Relaxed structures: V2SSe3

In V2SSe3, every V atom was replaced by Ti, Sn or W. Each began in the structure of V2SSe3, and the atoms and the lattice relaxed within its symmetry.

V2SSe3 (Pmm2), spin-polarized, relaxed in r2SCAN+rVV10 (VASP):
{"group": "Pmm2", "cell": {"a": 3.295, "b": 12.726, "c": 5.708}, "sites": [["S", "2g", 0, 0.1154, 0.1674], ["Se", "2g", 0, 0.3749, 0.833], ["Se", "2h", 0.5, 0.1241, 0.6671], ["Se", "2h", 0.5, 0.3746, 0.3324], ["V", "1a", 0, 0, 0.8428], ["V", "1b", 0, 0.5, 0.1663], ["V", "1c", 0.5, 0, 0.3255], ["V", "1d", 0.5, 0.5, 0.6656]]}

Ti2SSe3 (Pmm2), relaxed in r2SCAN+rVV10 (VASP):
{"group": "Pmm2", "cell": {"a": 3.453, "b": 12.631, "c": 5.979}, "sites": [["S", "2g", 0, 0.1176, 0.1678], ["Se", "2g", 0, 0.3727, 0.833], ["Se", "2h", 0.5, 0.1261, 0.6666], ["Se", "2h", 0.5, 0.3725, 0.3326], ["Ti", "1a", 0, 0, 0.8414], ["Ti", "1b", 0, 0.5, 0.1663], ["Ti", "1c", 0.5, 0, 0.3264], ["Ti", "1d", 0.5, 0.5, 0.666]]}

Sn2SSe3 (Pmm2), unstable to distortion according to a learned potential, relaxed in r2SCAN+rVV10 (VASP):
{"group": "Pmm2", "cell": {"a": 4.203, "b": 11.126, "c": 6.716}, "sites": [["S", "2g", 0, 0.1521, 0.0794], ["Se", "2g", 0, 0.3402, 0.9167], ["Se", "2h", 0.5, 0.1494, 0.5868], ["Se", "2h", 0.5, 0.3487, 0.4155], ["Sn", "1a", 0, 0, 0.7675], ["Sn", "1b", 0, 0.5, 0.2438], ["Sn", "1c", 0.5, 0, 0.2453], ["Sn", "1d", 0.5, 0.5, 0.7466]]}

W2SSe3 (Pmm2), relaxed in rVV10 (our DFT code):
{"group": "Pmm2", "cell": {"a": 3.316, "b": 13.044, "c": 5.741}, "sites": [["S", "2g", 0, 0.1198, 0.1676], ["Se", "2g", 0, 0.3691, 0.8335], ["Se", "2h", 0.5, 0.13, 0.6662], ["Se", "2h", 0.5, 0.3687, 0.3326], ["W", "1a", 0, 0, 0.8406], ["W", "1b", 0, 0.5, 0.1669], ["W", "1c", 0.5, 0, 0.3267], ["W", "1d", 0.5, 0.5, 0.666]]}

W2SSe3 (Pmm2), relaxed in r2SCAN+rVV10 (VASP):
{"group": "Pmm2", "cell": {"a": 3.272, "b": 13.033, "c": 5.664}, "sites": [["S", "2g", 0, 0.1183, 0.1675], ["Se", "2g", 0, 0.3712, 0.8334], ["Se", "2h", 0.5, 0.128, 0.6664], ["Se", "2h", 0.5, 0.3709, 0.3327], ["W", "1a", 0, 0, 0.8404], ["W", "1b", 0, 0.5, 0.1667], ["W", "1c", 0.5, 0, 0.327], ["W", "1d", 0.5, 0.5, 0.666]]}

Ti2SSe3 (Pmm2), held on the lattice of V2SSe3, relaxed in rVV10 (our DFT code):
{"group": "Pmm2", "cell": {"a": 3.335, "b": 12.623, "c": 5.777}, "sites": [["S", "2g", 0, 0.121, 0.1671], ["Se", "2g", 0, 0.3678, 0.8338], ["Se", "2h", 0.5, 0.1312, 0.6659], ["Se", "2h", 0.5, 0.3673, 0.3331], ["Ti", "1a", 0, 0, 0.8398], ["Ti", "1b", 0, 0.5, 0.167], ["Ti", "1c", 0.5, 0, 0.327], ["Ti", "1d", 0.5, 0.5, 0.6664]]}

Ti2SSe3 (Pmm2), held on the lattice of V2SSe3, relaxed in r2SCAN+rVV10 (VASP):
{"group": "Pmm2", "cell": {"a": 3.295, "b": 12.726, "c": 5.709}, "sites": [["S", "2g", 0, 0.119, 0.1674], ["Se", "2g", 0, 0.3706, 0.8334], ["Se", "2h", 0.5, 0.1287, 0.6661], ["Se", "2h", 0.5, 0.3702, 0.3328], ["Ti", "1a", 0, 0, 0.8393], ["Ti", "1b", 0, 0.5, 0.1668], ["Ti", "1c", 0.5, 0, 0.328], ["Ti", "1d", 0.5, 0.5, 0.6663]]}
